Relaxed structures from a DFT study of Mg on Ti's site in TiO2 (I41/amd)

They can include metastable forms and reference structures, such as a clean host or a free molecule. Learned potentials proposed many of the starting structures, and made any amorphous part.

A periodic cell (MgO96Ti47), relaxed in r2SCAN:
144
Lattice="0 -7.5551 9.58 0 7.5551 9.58 -11.3326 -7.5551 0" pbc="T T T"
O -3.789 -2.834 0.784
Ti -7.605 -4.719 1.217
Ti 0 -0.918 1.201
O -5.664 -4.713 1.606
O -1.896 -0.969 1.594
O -7.542 -4.743 3.202
O -3.778 -4.738 3.178
O -3.778 -0.934 3.177
O -0.001 -0.943 3.175
Ti -9.446 -8.495 3.572
Ti -9.483 -4.721 3.563
Ti -5.688 -4.727 3.583
Ti -5.646 -0.943 3.6
Ti -1.891 -0.929 3.569
O -9.439 -6.615 3.996
O -5.661 -6.613 4.009
O -5.656 -2.835 3.998
O -1.912 -2.834 3.954
O -1.897 0.948 3.993
O -9.456 -8.51 5.56
O -9.437 -4.735 5.61
O -5.681 -4.726 5.586
O -1.927 -4.72 5.565
O -5.67 -0.944 5.582
O -1.882 -0.945 5.555
O -1.897 2.831 5.606
Ti -9.374 -10.394 5.92
Ti -1.948 -2.821 5.928
Ti -9.443 -6.617 5.971
Ti -5.666 -6.607 5.996
Ti -9.428 -2.866 5.992
Ti -5.68 -2.84 5.976
Ti -1.898 0.952 5.963
O -11.329 -10.456 6.257
O -7.57 -6.621 6.408
O -3.789 -6.598 6.405
O -7.552 -2.835 6.399
O -3.8 -2.821 6.37
O -3.769 0.938 6.403
O -0.005 0.956 6.391
O 0.001 4.736 6.375
O -9.425 -10.45 7.896
O -1.891 -2.828 7.893
O -9.484 -6.713 7.992
O -5.679 -6.613 7.99
O -1.891 -6.619 7.975
O -9.439 -2.837 7.976
O -5.662 -2.845 7.977
O -5.66 0.939 7.982
O -1.863 0.852 7.992
O -1.894 4.729 7.973
Ti -11.32 -10.628 8.129
Ti 0.001 4.793 8.328
Ti -7.545 -10.403 8.375
Ti -7.569 -6.628 8.387
Ti -3.784 -6.596 8.389
Ti -7.546 -2.839 8.391
Ti -3.773 -2.832 8.378
Ti -3.777 0.937 8.385
Ti -7.555 0.952 8.387
Ti -0.013 1.125 8.353
O -11.329 -0.957 8.742
O -0.006 2.869 8.721
O -7.567 -8.515 8.788
O -3.785 -8.496 8.785
O -7.586 -4.736 8.779
O -3.758 -4.713 8.786
O 0 -4.748 8.764
O -7.55 -0.947 8.787
O -3.771 -0.95 8.792
O -3.747 2.827 8.777
O -11.207 -8.847 9.04
O -0.138 -2.404 10.037
O -0.002 -6.699 10.33
O -11.327 -6.559 10.315
O -0.004 4.718 10.331
O -7.545 -10.381 10.361
O -7.564 -6.622 10.37
O -3.758 -6.604 10.373
O -7.543 -2.839 10.367
O -3.776 -2.814 10.364
O -7.573 0.944 10.373
O -3.8 0.944 10.366
Mg -11.326 -12.361 10.795
Ti -7.552 -8.511 10.778
Ti -3.783 -8.493 10.763
Ti -7.529 -4.73 10.774
Ti -3.72 -4.71 10.795
Ti -7.553 -0.943 10.765
Ti -3.79 -0.942 10.783
Ti -3.804 2.831 10.774
Ti -0.003 2.92 10.82
Ti -0.005 -0.718 11.001
O -9.413 -12.189 11.213
O -9.446 -8.487 11.243
O -5.669 -8.49 11.182
O -9.445 -4.724 11.169
O -5.667 -4.717 11.179
O -1.91 -4.621 11.211
O -9.438 -0.974 11.175
O -5.668 -0.934 11.188
O -1.903 -0.843 11.248
O -1.89 2.825 11.17
O -7.536 -8.511 12.78
O -7.552 -4.744 12.756
O -3.787 -4.736 12.777
O -3.803 -0.962 12.786
O -7.558 -0.934 12.761
O -0.001 2.838 12.753
O -11.33 -12.268 12.867
O -0.002 -0.919 12.867
Ti -1.844 -4.702 13.141
Ti -9.383 -8.517 13.225
Ti -9.418 -4.743 13.154
Ti -5.643 -4.729 13.157
Ti -5.693 -0.939 13.187
Ti -1.959 -0.936 13.229
Ti -1.917 2.829 13.161
O -9.415 -2.84 13.534
O -9.417 -10.393 13.599
O -9.437 -6.62 13.576
O -5.668 -6.615 13.582
O -5.68 -2.836 13.575
O -1.909 -2.826 13.594
O -1.9 0.946 13.589
O -9.406 -4.732 15.136
O -9.419 -8.503 15.188
O -5.656 -4.728 15.16
O -5.665 -0.943 15.165
O -1.918 -0.937 15.192
Ti -5.644 -2.843 15.548
Ti -9.448 -6.612 15.572
Ti -5.672 -6.609 15.569
Ti -1.899 -2.852 15.567
Ti -1.887 0.956 15.581
O -7.528 -2.821 15.946
O -7.549 -6.605 15.98
O -3.779 -2.832 15.973
O -0.002 0.962 15.954
O -9.443 -6.618 17.551
O -5.666 -2.848 17.551
Ti -3.781 -2.833 17.968
Ti -0.001 0.927 17.978
O -7.555 -4.724 18.369

A periodic cell (MgO96Ti47, charge +2), relaxed in r2SCAN:
144
Lattice="0 -7.5551 9.58 0 7.5551 9.58 -11.3326 -7.5551 0" pbc="T T T"
O -10.66 -6.602 0.848
O -3.734 -2.831 0.797
Ti -7.372 -4.626 1.149
O -9.465 -6.041 1.418
O -5.654 -4.782 1.536
O -1.857 -0.81 1.602
O -7.732 -4.723 3
O -11.33 -8.471 3.23
O -3.825 -4.706 3.173
O -3.778 -0.961 3.172
Ti -5.673 -4.726 3.607
Ti -1.895 -0.922 3.605
Ti -9.453 -8.533 3.662
Ti -9.513 -4.75 3.822
O -5.732 -6.596 3.988
O -5.745 -2.851 3.972
O -1.891 -2.826 3.982
O -1.874 0.961 4.008
O -9.404 -6.653 4.112
O -5.732 -4.718 5.547
O -1.917 -4.726 5.563
O -5.649 -0.959 5.562
O -1.915 -0.939 5.58
O -1.844 2.841 5.587
O -9.461 -8.549 5.655
O -9.503 -4.72 5.683
Ti -9.489 -10.442 6.015
Ti -5.7 -6.619 5.992
Ti -9.46 -2.775 6.035
Ti -5.67 -2.82 5.989
Ti -1.906 -2.825 5.98
Ti -5.609 0.938 5.953
Ti -1.879 0.967 5.985
Ti -9.464 -6.693 6.059
O -7.575 -6.617 6.419
O -3.82 -6.582 6.37
O -3.803 -2.868 6.385
O -0.025 -2.865 6.38
O -7.574 -2.811 6.431
O -0.011 0.915 6.414
O -3.771 0.956 6.381
O -0.011 4.779 6.432
O -1.923 -6.655 7.937
O -9.46 -10.457 7.985
O -9.454 -6.628 8.028
O -5.683 -6.595 7.972
O -5.683 -2.819 7.973
O -1.913 -2.818 7.97
O -9.455 -2.728 8.027
O -5.674 0.933 7.956
O -1.905 0.972 7.981
O -1.902 4.739 7.978
Ti -7.58 0.927 8.219
Ti -7.574 -10.377 8.333
Ti -7.564 -6.603 8.384
Ti -3.793 -6.606 8.386
Ti -0.027 -2.859 8.4
Ti -7.554 -2.828 8.386
Ti -3.786 -2.839 8.391
Ti -3.786 0.939 8.386
Ti -0.03 0.943 8.398
Ti -0.038 4.76 8.398
O -0.086 -4.788 8.708
O -7.553 -8.522 8.79
O -3.799 -8.5 8.782
O -11.326 -4.692 8.791
O -7.582 -4.705 8.797
O -3.766 -4.721 8.795
O -3.794 -0.944 8.785
O -0.038 -0.946 8.755
O -3.788 2.837 8.789
O -7.519 -0.869 8.898
O -0.077 6.693 8.907
O -11.222 -10.369 10.324
O -7.68 -10.415 10.379
O -7.542 -6.622 10.374
O -3.849 -6.619 10.359
O -7.491 -2.862 10.399
O -3.84 -2.829 10.377
O -3.755 0.947 10.365
O -0.009 0.936 10.365
O -0.061 4.701 10.405
O -8.18 0.987 10.479
Mg -0.121 -4.69 10.715
Ti -0.005 -1.011 10.75
Ti -3.68 2.833 10.747
Ti -7.562 -8.484 10.785
Ti -3.765 -8.491 10.772
Ti -11.303 -4.789 10.774
Ti -7.533 -4.768 10.808
Ti -3.768 -4.728 10.789
Ti -11.308 -1.078 10.828
Ti -7.589 -1.091 10.845
Ti -3.796 -0.943 10.77
O -5.675 -8.56 11.168
O -9.444 -8.472 11.178
O -1.958 -4.824 11.214
O -9.442 -4.709 11.179
O -5.675 -4.749 11.213
O -1.903 -0.976 11.164
O -5.718 -0.804 11.181
O -1.88 2.812 11.189
O -9.445 -1.185 11.268
O -11.192 -12.282 12.702
O -7.559 -8.487 12.754
O -7.565 -4.732 12.774
O -3.775 -4.688 12.812
O -7.567 -0.957 12.806
O -3.797 -0.97 12.753
O -0.006 -0.968 12.751
O -0.009 2.82 12.768
Ti -9.458 -8.526 13.145
Ti -5.671 -8.51 13.149
Ti -1.864 -4.724 13.123
Ti -1.89 -0.961 13.148
Ti -9.449 -4.722 13.162
Ti -5.654 -4.716 13.179
Ti -5.669 -0.937 13.18
Ti -1.889 2.84 13.193
O -9.455 -6.624 13.542
O -9.408 -10.388 13.627
O -5.655 -6.62 13.567
O -9.46 -2.855 13.615
O -5.693 -2.827 13.582
O -1.848 -2.848 13.565
O -1.922 0.938 13.551
O -1.931 -0.952 15.135
O -9.469 -8.494 15.153
O -9.441 -4.75 15.156
O -5.681 -4.728 15.166
O -5.672 -0.938 15.164
Ti -9.466 -6.62 15.495
Ti -1.97 0.924 15.528
Ti -5.666 -2.842 15.563
Ti -1.901 -2.846 15.556
O -7.55 -6.649 15.925
O -0.031 0.946 15.912
O -7.565 -2.851 15.984
O -3.786 -2.848 15.97
O -9.454 -6.641 17.463
O -5.679 -2.846 17.563
Ti -0.011 0.999 17.805
Ti -3.791 -2.823 17.962
O -7.512 -4.792 18.376

A periodic cell (MgO96Ti47, charge +1, atomic moments summing to 0.9 μB), relaxed in r2SCAN:
144
Lattice="0 -7.5551 9.58 0 7.5551 9.58 -11.3326 -7.5551 0" pbc="T T T"
O -3.726 -2.814 0.814
Ti -7.619 -4.721 1.245
O -5.672 -4.696 1.616
O -1.841 -0.8 1.611
O -7.535 -4.74 3.23
O -3.784 -4.733 3.196
O -3.768 -0.964 3.181
O -0.005 -1.015 3.251
Ti -9.431 -8.49 3.635
Ti -9.45 -4.748 3.641
Ti -5.678 -4.73 3.6
Ti -5.668 -0.964 3.596
Ti -1.911 -0.942 3.638
O -9.423 -6.629 4.043
O -5.664 -6.63 4.004
O -5.649 -2.841 4.015
O -1.911 -2.847 3.989
O -1.918 0.925 4.042
O -9.445 -8.515 5.605
O -5.693 -4.734 5.592
O -1.875 -4.749 5.577
O -5.665 -0.96 5.586
O -1.898 -0.962 5.603
O -9.404 -4.729 5.651
O -1.939 2.828 5.65
Ti -9.446 -10.413 5.974
Ti -9.429 -6.613 6.019
Ti -5.698 -6.623 5.977
Ti -1.897 -2.866 5.977
Ti -9.412 -2.842 5.999
Ti -5.658 -2.848 5.998
Ti -5.646 0.933 5.976
Ti -1.915 0.938 6.015
O -0.005 -2.832 6.344
O -7.555 -6.647 6.414
O -3.808 -6.606 6.381
O -3.779 -2.866 6.401
O -7.549 -2.834 6.424
O -3.787 0.907 6.413
O -0.006 0.967 6.39
O -0.005 4.752 6.426
O -1.884 -6.669 7.906
O -9.467 -10.394 7.966
O -9.441 -6.558 7.994
O -5.665 -6.597 7.987
O -9.452 -2.789 8.001
O -5.659 -2.836 8
O -1.876 -2.841 7.964
O -5.678 0.96 7.986
O -1.903 0.997 7.992
O -1.89 4.765 8.001
Ti -0.004 -2.58 8.322
Ti -0.005 1.052 8.328
Ti -0.007 4.7 8.348
Ti -7.567 -10.4 8.397
Ti -7.548 -6.604 8.411
Ti -3.795 -6.595 8.388
O -0.001 -4.81 8.378
Ti -7.55 -2.822 8.407
Ti -3.779 -2.846 8.397
Ti -7.546 0.96 8.387
Ti -3.792 0.953 8.41
O -0.005 -0.822 8.69
O -7.579 -8.499 8.788
O -3.787 -8.487 8.799
O -7.548 -4.709 8.805
O -3.717 -4.727 8.793
O -7.553 -0.933 8.799
O -3.765 -0.943 8.788
O -3.795 2.848 8.804
O -0.004 2.882 8.809
O -0.006 6.627 8.953
O -0.002 -5.517 9.517
O -0.005 -2.727 10.197
O -0.006 0.938 10.347
O -7.567 -10.392 10.374
O -7.539 -6.61 10.381
O -3.796 -6.599 10.37
O -7.615 -2.816 10.394
O -3.777 -2.836 10.374
O -3.802 0.947 10.379
O -7.546 0.955 10.369
O -0.007 4.643 10.463
Ti -7.545 -8.504 10.771
Ti -3.77 -8.477 10.782
Ti -7.528 -4.714 10.789
Ti -3.721 -4.72 10.826
Ti -7.569 -0.923 10.781
Ti -3.796 -0.948 10.768
Ti -0.003 -0.932 10.788
Ti -3.813 2.845 10.788
Ti -0.004 2.729 10.856
Ti -0.006 6.35 10.898
Mg -0.004 -4.364 11.125
O -9.443 -8.493 11.172
O -5.654 -8.503 11.181
O -9.444 -4.749 11.193
O -5.668 -4.696 11.196
O -5.687 -0.946 11.18
O -1.898 -0.94 11.174
O -9.5 -0.8 11.192
O -1.897 2.805 11.192
O -9.428 -12.295 11.285
O -1.912 -4.736 11.284
O -0.005 -0.995 12.742
O -7.547 -8.539 12.755
O -7.558 -4.733 12.776
O -3.804 -4.738 12.809
O -7.573 -0.963 12.76
O -3.795 -0.982 12.755
O -0.004 2.786 12.786
O -0.004 -4.718 13.039
Ti -9.429 -8.54 13.156
Ti -1.882 -4.754 13.221
Ti -9.422 -4.726 13.161
Ti -5.659 -4.729 13.178
Ti -5.673 -0.963 13.175
Ti -1.913 -0.987 13.153
Ti -1.917 2.826 13.159
O -9.408 -6.636 13.537
O -1.931 0.92 13.538
O -9.42 -10.402 13.597
O -5.676 -6.629 13.583
O -9.43 -2.846 13.572
O -5.691 -2.841 13.595
O -1.918 -2.847 13.598
O -9.388 -8.523 15.139
O -1.958 -0.968 15.141
O -9.469 -4.749 15.157
O -5.649 -4.733 15.172
O -5.678 -0.959 15.167
Ti -9.355 -6.63 15.482
Ti -1.988 0.917 15.483
Ti -5.686 -2.847 15.578
Ti -1.931 -2.845 15.576
O -0.005 0.77 15.778
O -7.534 -6.607 15.958
O -7.565 -2.866 15.982
O -3.793 -2.832 16.004
O -9.457 -6.673 17.485
O -5.684 -2.834 17.579
Ti -0.005 0.673 17.608
Ti -3.794 -2.821 17.985
O -7.626 -4.728 18.373

A periodic cell (MgO96Ti47, charge +1, atomic moments summing to 0.9 μB), relaxed in r2SCAN:
144
Lattice="0 -7.5551 9.58 0 7.5551 9.58 -11.3326 -7.5551 0" pbc="T T T"
O -3.707 -2.823 0.798
O -10.915 -6.597 0.909
Ti -7.352 -4.731 1.134
O -9.886 -5.879 1.406
O -5.625 -4.678 1.565
O -1.862 -0.82 1.604
O -7.774 -4.735 2.962
O -11.322 -8.507 3.222
O -3.81 -4.715 3.191
O -3.776 -0.948 3.179
Ti -9.42 -8.515 3.618
Ti -5.654 -4.716 3.598
Ti -1.891 -0.916 3.602
Ti -9.534 -4.736 3.795
O -5.738 -6.591 3.974
O -5.745 -2.847 3.977
O -1.897 -2.82 3.983
O -1.859 0.967 4.005
O -9.441 -6.636 4.082
O -5.716 -4.718 5.544
O -9.443 -8.525 5.622
O -1.907 -4.715 5.575
O -5.656 -0.957 5.569
O -1.92 -0.929 5.579
O -1.87 2.847 5.593
O -9.493 -4.714 5.658
Ti -9.469 -10.414 5.999
Ti -9.449 -6.682 6.04
Ti -5.7 -6.614 5.983
Ti -9.45 -2.775 6.027
Ti -5.68 -2.824 5.992
Ti -1.903 -2.816 5.981
Ti -5.65 0.942 5.971
Ti -1.893 0.97 5.99
O -7.573 -6.61 6.412
O -3.814 -6.579 6.373
O -3.8 -2.856 6.383
O -7.573 -2.83 6.415
O -0.019 -2.831 6.366
O -0.011 0.933 6.405
O -3.782 0.953 6.389
O -0.013 4.776 6.424
O -9.463 -10.397 7.965
O -9.45 -6.619 8.013
O -5.683 -6.6 7.964
O -1.925 -6.643 7.953
O -9.462 -2.774 8.012
O -5.677 -2.841 7.972
O -1.909 -2.812 7.963
O -5.67 0.938 7.965
O -1.908 0.979 7.979
O -1.9 4.753 7.984
Ti -7.581 -10.39 8.366
Ti -7.563 -6.612 8.408
Ti -3.803 -6.603 8.384
Ti -7.561 -2.84 8.398
Ti -3.786 -2.84 8.383
Ti -0.017 -2.821 8.377
Ti -7.556 0.922 8.356
Ti -3.788 0.939 8.383
Ti -0.023 0.962 8.375
Ti -0.027 4.772 8.388
O -0.07 -4.749 8.706
O -0.043 -0.916 8.745
O -7.55 -8.513 8.798
O -3.801 -8.496 8.787
O -7.574 -4.725 8.799
O -3.771 -4.723 8.793
O -7.546 -0.95 8.798
O -3.787 -0.943 8.788
O -3.782 2.84 8.796
O -0.006 2.871 8.79
O -0.054 6.695 8.912
O -11.222 -10.31 10.306
O -7.7 -10.427 10.369
O -7.53 -6.62 10.381
O -3.854 -6.615 10.362
O -7.532 -2.842 10.381
O -3.782 -2.835 10.37
O -7.554 0.942 10.354
O -3.781 0.949 10.374
O -0.003 0.951 10.358
O -0.022 4.692 10.405
Mg -0.153 -4.582 10.722
Ti -3.682 2.837 10.75
Ti -11.327 -8.524 10.757
Ti -7.566 -8.518 10.778
Ti -3.77 -8.488 10.777
Ti -11.299 -4.784 10.778
Ti -7.535 -4.731 10.792
Ti -3.776 -4.726 10.791
Ti -11.311 -1.097 10.84
Ti -7.544 -0.962 10.787
Ti -3.771 -0.95 10.774
O -5.672 -8.57 11.174
O -9.443 -8.445 11.193
O -1.97 -4.814 11.226
O -9.44 -4.726 11.188
O -5.675 -4.719 11.213
O -9.422 -1.04 11.219
O -1.887 -0.955 11.178
O -5.665 -0.945 11.188
O -1.875 2.813 11.198
O -11.25 -12.194 12.751
O -7.558 -8.489 12.763
O -7.562 -4.724 12.778
O -3.788 -4.696 12.813
O 0.001 -0.956 12.761
O -7.549 -0.93 12.78
O -3.779 -0.931 12.766
O -0.002 2.832 12.775
Ti -1.88 -4.713 13.14
Ti -9.45 -8.5 13.167
Ti -5.676 -8.503 13.157
Ti -9.437 -4.722 13.175
Ti -5.663 -4.715 13.187
Ti -5.658 -0.945 13.175
Ti -1.881 -0.947 13.163
Ti -1.876 2.846 13.198
O -9.407 -10.371 13.626
O -9.442 -6.611 13.578
O -5.667 -6.617 13.572
O -9.436 -2.838 13.59
O -5.687 -2.824 13.591
O -1.883 -2.83 13.578
O -1.902 0.949 13.569
O -9.463 -8.481 15.174
O -9.441 -4.728 15.166
O -5.677 -4.722 15.173
O -5.664 -0.931 15.162
O -1.915 -0.939 15.153
Ti -1.954 0.938 15.544
Ti -9.412 -6.607 15.551
Ti -5.679 -2.834 15.575
Ti -1.905 -2.836 15.566
O -0.018 0.967 15.937
O -7.547 -6.631 15.951
O -7.563 -2.832 15.976
O -3.788 -2.834 15.979
O -9.443 -6.632 17.531
O -5.678 -2.834 17.57
Ti -0.019 1.032 17.815
Ti -3.792 -2.816 17.964
O -7.553 -4.735 18.329

A periodic cell (MgO48Ti23, charge +1, atomic moments summing to 0.9 μB), relaxed in r2SCAN:
72
Lattice="0 0 9.58 -7.5551 7.5551 0 -9.4438 -1.8888 4.79" pbc="T T T"
Ti -3.683 2.866 1.211
Ti -7.565 6.57 1.212
O -5.622 2.854 1.601
O -9.458 6.618 1.63
O -7.549 2.787 3.146
O -3.76 2.856 3.189
O -11.296 6.527 3.249
O -7.615 6.469 3.234
Ti -9.407 2.468 3.261
Ti -5.673 -0.937 3.618
Ti -5.608 2.823 3.588
Ti -9.456 6.885 3.56
O -1.879 1.051 3.934
O -9.441 0.863 4.007
O -5.63 0.94 4.005
O -13.209 4.727 4.025
O -5.677 4.704 4.022
O -9.378 4.25 4.314
O -9.522 3.315 5.289
O -9.425 6.696 5.523
O -9.472 -1.082 5.566
O -5.708 -0.943 5.604
O -5.643 2.84 5.582
O -13.223 2.869 5.577
Mg -9.418 0.775 6.027
Ti -5.704 0.955 6.013
Ti -13.262 4.74 6.011
Ti -5.676 4.702 5.994
Ti -1.896 1.08 6.051
Ti -9.454 5.063 6.341
O -7.522 1.03 6.415
O -3.763 0.955 6.418
O -11.311 1.137 6.398
O -15.13 4.691 6.438
O -7.589 4.693 6.452
O -11.329 4.805 6.462
O -5.644 0.93 7.998
O -1.875 0.893 7.971
O -13.259 4.726 8.011
O -5.632 4.687 7.994
O -9.428 0.971 8.078
O -9.448 4.859 8.146
Ti -7.582 0.906 8.348
Ti -11.26 1.094 8.315
Ti -3.801 0.987 8.393
Ti -15.17 4.701 8.421
Ti -7.469 4.659 8.449
Ti -11.441 4.799 8.454
O -7.598 -0.977 8.787
O -7.501 2.801 8.778
O -11.333 2.911 8.786
O -3.704 2.857 8.791
O -7.483 6.542 8.785
O -11.371 6.65 8.841
O -7.466 0.908 10.372
O -11.402 0.987 10.364
O -3.731 0.977 10.408
O -15.145 4.707 10.394
O -7.575 4.664 10.387
O -11.346 4.752 10.409
Ti -7.433 2.78 10.736
Ti -7.567 -0.944 10.79
Ti -11.398 2.879 10.755
Ti -11.346 6.658 10.811
O -9.434 2.664 11.022
O -9.44 -0.899 11.186
O -5.651 -0.939 11.226
O -13.237 2.87 11.183
O -11.292 2.87 12.718
O -7.547 -0.974 12.776
Ti -9.426 -1.05 13.214
Ti -13.194 2.858 13.187

A periodic cell (MgO48Ti23), relaxed in r2SCAN:
72
Lattice="0 0 9.58 -7.5551 7.5551 0 -9.4438 -1.8888 4.79" pbc="T T T"
Ti -3.747 2.824 1.227
Ti -7.548 6.378 1.422
O -5.685 2.828 1.628
O -9.439 6.605 1.662
O -7.571 2.853 3.185
O -3.808 2.863 3.22
O -11.361 6.631 3.208
O -7.551 6.591 3.285
Ti -5.692 -0.968 3.609
Ti -5.647 2.8 3.608
Ti -9.458 2.906 3.639
Ti -9.501 6.661 3.641
O -5.709 0.927 4.006
O -9.459 0.997 3.984
O -1.95 0.973 3.994
O -13.238 4.715 4.023
O -5.667 4.695 4.046
O -9.466 4.777 3.99
O -9.286 -1.366 5.271
O -5.676 -0.98 5.588
O -13.168 2.828 5.601
O -5.715 2.811 5.618
O -9.423 2.948 5.565
O -9.444 6.653 5.596
Ti -5.747 0.917 6.003
Mg -9.472 1.05 6.005
Ti -1.988 0.984 5.965
Ti -13.194 4.703 6.016
Ti -9.434 4.745 6.001
Ti -5.662 4.689 6.021
O -7.561 0.79 6.409
O -11.38 0.867 6.429
O -3.82 0.918 6.389
O -11.315 4.741 6.433
O -7.543 4.742 6.428
O -15.087 4.576 6.466
O -1.922 1.038 7.933
O -5.676 0.941 7.986
O -13.191 4.725 8.018
O -9.397 4.823 8.02
O -5.688 4.775 8.032
O -9.455 0.917 8.082
Ti -7.614 0.822 8.325
Ti -11.301 0.974 8.356
Ti -3.821 0.956 8.381
Ti -7.539 4.502 8.382
Ti -15.039 4.661 8.431
Ti -11.288 4.742 8.415
O -7.559 2.762 8.732
O -7.529 -0.999 8.786
O -3.816 2.84 8.803
O -11.299 2.86 8.791
O -11.313 6.628 8.805
O -7.676 6.967 9.06
O -7.573 4.657 10.325
O -7.516 0.916 10.369
O -3.805 0.939 10.379
O -11.393 0.973 10.38
O -15.097 4.699 10.406
O -11.32 4.732 10.389
Ti -7.513 -0.982 10.772
Ti -7.557 2.722 10.838
Ti -11.324 2.83 10.789
Ti -11.324 6.625 10.788
O -9.455 -0.869 11.079
O -5.651 -0.974 11.181
O -13.236 2.822 11.219
O -9.451 2.811 11.18
O -7.563 -0.948 12.714
O -11.338 2.864 12.779
Ti -9.484 -0.681 12.948
Ti -13.211 2.824 13.198

A periodic cell (MgO48Ti23, charge +2), relaxed in HSE06:
72
Lattice="0 0 9.58 -7.5551 7.5551 0 -9.4438 -1.8888 4.79" pbc="T T T"
Ti -3.782 2.786 1.228
Ti -7.494 6.507 1.226
O -9.395 6.776 1.576
O -5.695 2.87 1.657
O -11.303 6.642 3.134
O -7.581 2.813 3.199
O -3.802 2.848 3.226
O -7.535 6.654 3.193
Ti -5.667 -0.929 3.452
Ti -9.461 2.872 3.616
Ti -5.682 2.866 3.567
Ti -9.418 6.643 3.593
O -9.507 0.917 3.924
O -5.615 0.9 4.029
O -1.839 1.006 4.002
O -9.441 4.78 3.958
O -5.685 4.703 4.066
O -13.169 4.825 4.116
O -9.421 2.941 5.523
O -9.435 6.664 5.532
O -8.734 -0.898 5.633
O -13.169 2.809 5.587
O -5.791 2.83 5.617
O -6.323 -0.867 5.694
Mg -9.596 1.041 5.931
Ti -1.831 0.978 5.929
Ti -5.48 1.077 5.953
Ti -13.235 4.559 6.028
Ti -9.465 4.739 5.964
Ti -5.693 4.745 6.051
O -7.565 -0.347 6.18
O -3.764 0.92 6.338
O -11.37 4.848 6.394
O -7.571 4.788 6.45
O -11.431 0.852 6.453
O -15.095 4.496 6.471
O -5.869 0.987 7.766
O -9.311 0.997 7.917
O -1.935 0.965 7.954
O -13.223 4.706 7.997
O -9.462 4.756 7.958
O -5.682 4.816 8.007
Ti -11.327 0.984 8.342
Ti -3.74 0.961 8.382
Ti -15.101 4.689 8.411
Ti -11.335 4.754 8.381
Ti -7.598 4.78 8.389
Ti -7.634 0.976 8.569
O -11.314 2.854 8.79
O -7.541 2.901 8.848
O -3.833 2.854 8.777
O -11.367 6.651 8.771
O -7.517 -0.971 8.86
O -7.62 6.716 8.908
O -3.852 0.956 10.309
O -11.339 0.976 10.372
O -7.587 0.963 10.41
O -15.119 4.703 10.405
O -7.61 4.742 10.414
O -11.303 4.76 10.352
Ti -7.516 -1.006 10.748
Ti -11.32 2.831 10.77
Ti -7.594 2.86 10.817
Ti -11.231 6.604 10.76
O -9.438 -0.922 11.179
O -5.649 -0.948 11.173
O -13.24 2.833 11.217
O -9.462 2.865 11.186
O -7.54 -0.948 12.7
O -11.352 2.877 12.758
Ti -9.404 -0.836 13.06
Ti -13.211 2.832 13.153

A periodic cell (MgO48Ti23, charge +1, net moment 1 μB), relaxed in HSE06:
72
Lattice="0 0 9.58 -7.5551 7.5551 0 -9.4438 -1.8888 4.79" pbc="T T T"
Ti -3.749 2.845 1.252
Ti -7.537 6.307 1.262
O -9.381 6.757 1.57
O -5.694 2.797 1.663
O -11.312 6.664 3.15
O -7.61 2.736 3.217
O -3.828 2.822 3.237
O -7.542 6.616 3.186
Ti -5.632 -0.942 3.598
Ti -5.669 2.802 3.612
Ti -9.449 3.152 3.57
Ti -9.436 6.789 3.556
O -9.428 4.872 3.865
O -5.712 0.917 4.03
O -1.916 1.017 4.002
O -13.167 4.724 4.014
O -5.709 4.696 4.012
O -9.421 0.57 4.056
O -9.463 -0.278 5.06
O -9.45 3.024 5.43
O -9.495 6.644 5.517
O -5.689 -0.949 5.571
O -13.282 2.844 5.584
O -5.68 2.824 5.599
Ti -5.738 0.929 6.03
Ti -2 0.999 5.982
Ti -13.222 4.726 5.981
Ti -5.628 4.679 5.995
Ti -9.468 4.81 6.014
Mg -9.462 1.33 6.27
O -3.798 0.961 6.406
O -15.142 4.772 6.381
O -11.342 4.764 6.413
O -7.545 4.764 6.444
O -11.403 1.044 6.505
O -7.525 0.967 6.499
O -1.861 0.886 7.91
O -9.445 4.697 7.948
O -5.631 0.932 8.016
O -13.229 4.695 7.953
O -5.661 4.687 7.988
O -9.451 0.984 8.201
Ti -7.529 4.588 8.348
Ti -7.605 0.887 8.389
Ti -11.344 1.019 8.404
Ti -3.815 0.975 8.4
Ti -15.098 4.682 8.384
Ti -11.349 4.747 8.398
O -7.506 -0.98 8.787
O -7.522 2.801 8.839
O -3.716 2.84 8.816
O -11.373 2.87 8.837
O -11.314 6.616 8.8
O -7.543 6.525 8.907
O -15.042 4.677 10.34
O -7.553 0.874 10.416
O -11.358 0.965 10.426
O -3.772 0.964 10.363
O -11.287 4.751 10.379
O -7.573 4.61 10.463
Ti -7.437 -1.019 10.732
Ti -11.315 2.845 10.803
Ti -11.286 6.634 10.758
Ti -7.549 2.659 10.853
O -9.426 -1.104 11.041
O -5.624 -0.948 11.178
O -13.214 2.844 11.228
O -9.453 2.826 11.179
O -7.54 -1.051 12.701
Ti -9.429 -1.287 12.837
O -11.306 2.82 12.787
Ti -13.203 2.824 13.197
